Tetragonal SrHfBi2Sb4 from first principles

SrHfBi2Sb4 was built from SrHfBi6 (P4/mmm; itself made from LaIn3 by substitution) by replacing 66.7% of the Bi by Sb in an ordered pattern.

Structure relaxed by PBEsol in the program VASP. Also run on that structure: LAK (VASP). Relaxed separately: the machine-learned potential PET-OMat-S.

Computing times, on virtual CPUs of a shared server
Method | k-points | One run
PBEsol (VASP) | 7×7×4 | 4.1 min on 1 CPU
LAK (VASP) | 7×7×4 | 5.3 min on 2 CPUs
PET-OMat-S | n/a | under 1 s on 1 CPU
One run is the wall time to compute the 8-atom cell from scratch, at fixed geometry with those k-points, plus any analysis of its bands, orbitals and charges, which differs between methods.

The density of states is a broadened average over interpolated bands, and can be 20% or more from the value at the Fermi level itself.

The crystal is tetragonal (P4/mmm). Its primitive cell in extended XYZ format, in Å:
8
Lattice="5.1764 0 0 0 5.1764 0 0 0 8.1112" pbc="T T T"
Sr 0 0 4.056
Hf 0 0 0
Sb 0 2.588 1.811
Sb 2.588 0 1.811
Sb 0 2.588 6.3
Sb 2.588 0 6.3
Bi 2.588 2.588 0
Bi 2.588 2.588 4.056

Formation energy (eV/atom): PBEsol gives −0.245, PET-OMat-S gives −0.183
Volume per atom (Å³): PBEsol gives 27.17, PET-OMat-S gives 28.48
Density of states within 0.4 eV of E_F (states/eV per atom): PBEsol gives 0.61, LAK gives 0.56

It has no band gap in PBEsol, and the states at the Fermi level are mainly Sb p and Hf d.

At 0 K, PET-OMat-S finds it unstable, with imaginary vibration in a supercell of 64 atoms (down to 45i cm⁻¹).